Relaxed structures: WTiO4

Shear strain was applied to WTiO4 between [010] and [100]. The strain is the decrease of the right angle between them, in hundredths of a radian. Indices refer to the conventional cell of the ordered crystal (Cmmm). On the tetragonal axes of the simpler crystal in which Ti and W aren't told apart, [010] is of the type <110> and [100] is of the type <110>. Only the atoms relaxed in the strained cells.

WTiO4 (Cmmm), +1.5% shear strain between [010] and [100], relaxed in PBEsol:
{"group": "P2/m", "cell": {"a": 4.728, "b": 2.835, "c": 4.8, "beta": 91.95}, "sites": [["O", "2m", 0.212, 0, 0.7944], ["O", "2n", 0.2922, 0.5, 0.2975], ["Ti", "1g", 0.5, 0, 0.5], ["W", "1b", 0, 0.5, 0]]}

WTiO4 (Cmmm), +3% shear strain between [010] and [100], relaxed in PBEsol:
{"group": "P2/m", "cell": {"a": 4.693, "b": 2.835, "c": 4.835, "beta": 91.95}, "sites": [["O", "2m", 0.2152, 0, 0.7975], ["O", "2n", 0.2894, 0.5, 0.3], ["Ti", "1g", 0.5, 0, 0.5], ["W", "1b", 0, 0.5, 0]]}

WTiO4 (Cmmm), +4.5% shear strain between [010] and [100], relaxed in PBEsol:
{"group": "P2/m", "cell": {"a": 4.657, "b": 2.835, "c": 4.871, "beta": 91.95}, "sites": [["O", "2m", 0.2183, 0, 0.8004], ["O", "2n", 0.2868, 0.5, 0.3023], ["Ti", "1g", 0.5, 0, 0.5], ["W", "1b", 0, 0.5, 0]]}
